Relaxed structures: CdSe

The amount of I in CdSe was varied, by putting it in place of one Se atom in cells of 36, 16 and 8 atoms. In each cell the atoms and the lattice relaxed.

I substituting for Se in CdSe (P63mc), 5.56% I, relaxed in PBE (VASP):
{"group": "R3m", "cell": {"a": 13.263, "c": 21.725}, "sites": [["Cd", "3a", 0, 0, 0.2602], ["Cd", "3a", 0, 0, 0.6112], ["Cd", "3a", 0, 0, 0.9459], ["Cd", "9b", 0.0827, 0.5414, 0.117], ["Cd", "9b", 0.1104, 0.2208, 0.778], ["Cd", "9b", 0.111, 0.5555, 0.778], ["Cd", "18c", 0.0013, 0.3365, 0.6112], ["I", "3a", 0, 0, 0.4018], ["Se", "3a", 0, 0, 0.0706], ["Se", "3a", 0, 0, 0.7356], ["Se", "9b", 0.1073, 0.5536, 0.9024], ["Se", "9b", 0.1097, 0.5549, 0.2384], ["Se", "9b", 0.1102, 0.2205, 0.9026], ["Se", "18c", 0.003, 0.3346, 0.7356]]}

I substituting for Se in CdSe (P63mc), 12.5% I, relaxed in PBE (VASP):
16
Lattice="-7.3204 -3.8724 -2.2333 -7.3204 3.8703 2.2369 0.0022 7.7401 -4.4658" pbc="T T T"
Cd -11.003 5.17 -4.485
Se -8.255 5.175 -4.493
Cd -4.023 5.167 -4.48
Cd -7.224 2.719 -4.2
Cd -7.251 -1.294 -2.23
Se -8.246 1.246 -2.22
Cd -10.972 1.276 -2.232
Cd -3.651 1.296 -2.223
Cd -7.224 6.149 -2.219
Se -11.879 6.419 -2.224
Se -4.558 6.461 -2.203
I -8.244 9.029 -2.228
Cd -7.196 2.727 -0.253
Se -11.87 2.604 -0.039
Se -4.537 2.59 -0.015
Se -8.246 5.171 0.047

I substituting for Se in CdSe (P63mc), 25% I, spin-polarized, relaxed in PBE (VASP):
8
Lattice="0 3.8419 2.2181 0 -3.8419 2.2181 15.532 0 0" pbc="T T T"
Se 2.653 -1.281 2.218
Cd 8.279 -1.281 2.218
Se 11.029 -1.281 2.218
Cd 15.455 -1.281 2.218
Cd 3.43 1.281 2.218
I 6.411 1.281 2.218
Cd 11.915 1.281 2.218
Se 14.631 1.281 2.218
